Crystal record: Cr3WMo2C6 (P3m1)

The starting structure is that of MoC (P-6m2), with 1/2 of the Mo replaced by Cr and 1/6 of the Mo replaced by W in one ordered arrangement.

The geometry is from r2SCAN (our DFT code, 500 eV cutoff) under symmetry constraints. Values from PBEsol (our DFT code), the machine-learned potential PET-OMat-S and the hybrid HSE06 (our DFT code) follow a separate relaxation.

Computing times, on virtual CPUs of a shared AMD EPYC server
Method | k-points | One run
r2SCAN (our DFT code) | 13×13×2 | 55 s on 1 CPU
r2SCAN (VASP) | 13×13×2 | not given
PBEsol (our DFT code) | 13×13×2 | 39 s on 1 CPU
TM (VASP) | 13×13×2 | not given
r2SCAN (our DFT code, second run) | 13×13×2 | 38 s on 1 CPU
HSE06 (our DFT code) | 12×12×2 | 75 s on 4 CPUs
PET-OMat-S | n/a | under 1 s on 1 CPU
One run is the wall time to compute the 12-atom cell from scratch, at fixed geometry with those k-points, plus any analysis of its bands, orbitals and charges, which differs between methods.

The properties listed below are for a state with no moment on Cr. The formation energy's elemental references include diamond-cubic C. HSE06 tends to make a metal's bands too wide and its moments too large, so a GGA is often nearer to measurement. The density of states is a broadened average over interpolated bands, and can be 20% or more from the value at the Fermi level itself.

Trigonal, P3m1 (No. 156), with a = 2.828 Å, c = 16.217 Å
C 1b (1/3, 2/3, 0.0713), 1b (1/3, 2/3, 0.2481), 1b (1/3, 2/3, 0.4254), 1b (1/3, 2/3, 0.5812), 1b (1/3, 2/3, 0.7587), 1b (1/3, 2/3, 0.9150)
Cr 1a (0, 0, 0.9936), 1a (0, 0, 0.5035), 1a (0, 0, 0.8364)
Mo 1a (0, 0, 0.1599), 1a (0, 0, 0.6700)
W 1a (0, 0, 0.3366)

Formation energy (eV/atom): r2SCAN gives −0.034, PBEsol gives −0.124, PET-OMat-S gives −0.085, HSE06 gives 0.215
Bulk modulus (GPa): PBEsol gives 370, PET-OMat-S gives 349, HSE06 gives 392
Density of states within 0.4 eV of E_F (states/eV per atom): r2SCAN gives 0.28, PBEsol gives 0.30, HSE06 gives 0.18
Shear modulus (GPa): PBEsol gives 256, PET-OMat-S gives 249, HSE06 gives 272

At 0 K, PBEsol finds no imaginary vibration at the zone centre.